Relaxed structures: CoFe

Films of CoFe with (010) faces were cut to different thicknesses. Each has the bulk's composition, and bare surfaces. Indices refer to the conventional cell of the ordered crystal (Cmmm). On the cubic axes of the simpler crystal in which Fe and Co aren't told apart, (010) is of the type {110}. The in-plane lattice was held at the bulk's, and all atoms relaxed.

The (010) surface of CoFe (Cmmm), 6.0 Å film, spin-polarized, relaxed in PBEsol (VASP):
6
Lattice="3.9385 0 0 0 2.7774 0 0 0 16.9804" pbc="T T F"
Fe 0 1.389 6.482
Co 1.969 0 6.597
Fe 0 0 8.49
Co 1.969 1.389 8.49
Co 1.969 0 10.383
Fe 0 1.389 10.498

The (010) surface of CoFe (Cmmm), 10.0 Å film, spin-polarized, relaxed in PBEsol (VASP):
10
Lattice="3.9385 0 0 0 2.7774 0 0 0 20.9608" pbc="T T F"
Fe 0 1.389 6.457
Co 1.969 0 6.607
Fe 0 0 8.474
Co 1.969 1.389 8.495
Co 1.969 0 10.48
Fe 0 1.389 10.48
Fe 0 0 12.486
Co 1.969 1.389 12.466
Co 1.969 0 14.354
Fe 0 1.389 14.504
